Trigonal Hf3PtS4Se4 from first principles

Hf3PtS4Se4 was built from PtSSe (P3m1) by replacing 75% of the Pt by Zr in an ordered pattern, then replacing Zr by Hf.

How was it computed?
r2SCAN+D3(BJ): meta-GGA DFT (our DFT code), gave the structure
HSE06+D3(BJ): hybrid DFT (our DFT code), relaxed for itself
rVV10: plane-wave DFT (our DFT code), relaxed for itself

Computing times, on virtual CPUs of a shared AMD EPYC server
Method | k-points | One run
r2SCAN+D3(BJ) (our DFT code) | 4×4×4 | 84 s on 1 CPU
r2SCAN+D3(BJ) (VASP) | 4×4×4 | not given
rVV10 (our DFT code) | 4×4×4 | 46 s on 1 CPU
r2SCAN+rVV10 (our DFT code) | 4×4×4 | 52 s on 1 CPU
HISS (our DFT code) | 2×2×2 | 71 s on 1 CPU
HSE06+D3(BJ) (our DFT code) | 3×3×3 | 88 s on 2 CPUs
One run is the wall time to compute the 12-atom cell from scratch, at fixed geometry with those k-points, plus any analysis of its bands, orbitals and charges, which differs between methods. Semilocal runs correct the energies, forces and stresses of HSE06+D3(BJ) (our DFT code) for a coarse k-mesh, and a single run's time leaves them out.

Spin-orbit coupling is left out of the properties listed below, though the crystal holds Pt. The formation energy's elemental references include the S8 molecule. HSE06+D3(BJ) (our DFT code): In tests on layered crystals, this functional made a layer's own lattice about 1% too small, and put the layers about 3% too close. The HSE06+D3(BJ) k-mesh is coarse, which can put its gap about 0.05 eV off.

Where are the atoms?
The crystal is trigonal, P3m1 (No. 156), with a = 7.274 Å, c = 6.012 Å. Its sites are S 1a (0, 0, 0.756), 3d (0.5080, 0.0160, 0.771); Se 3d (0.3430, 0.1715, 0.261), 1b (1/3, 2/3, 0.263); Hf 3d (0.1678, 0.3356, 0.990); Pt 1c (2/3, 1/3, 0.012).

What is known of its stability?
At 0 K, r2SCAN+D3(BJ) finds it unstable, with imaginary vibration at the zone centre (down to 26i cm⁻¹).

What does the calculation predict?
Property | Method and value
Band gap (eV) | r2SCAN+D3(BJ) gives 0.78, HSE06+D3(BJ) gives 1.19, rVV10 gives 0.53
Formation energy (eV/atom) | r2SCAN+D3(BJ) gives −1.339, HSE06+D3(BJ) gives −1.334, rVV10 gives −1.156
Volume per atom (Å³) | r2SCAN+D3(BJ) gives 22.95, HSE06+D3(BJ) gives 21.61, rVV10 gives 23.48
Harmonic-mean electron mass (m_e) | r2SCAN+D3(BJ) gives 0.553, HSE06+D3(BJ) gives 0.480, rVV10 gives 0.526

In r2SCAN+D3(BJ) the gap is indirect; the valence edge is mainly Se p and S p. The hybrid HISS in our DFT code disagrees on the band gap, giving 1.57 eV. BEEF-vdW in the program VASP disagrees on the volume per atom, giving 25.23 Å³.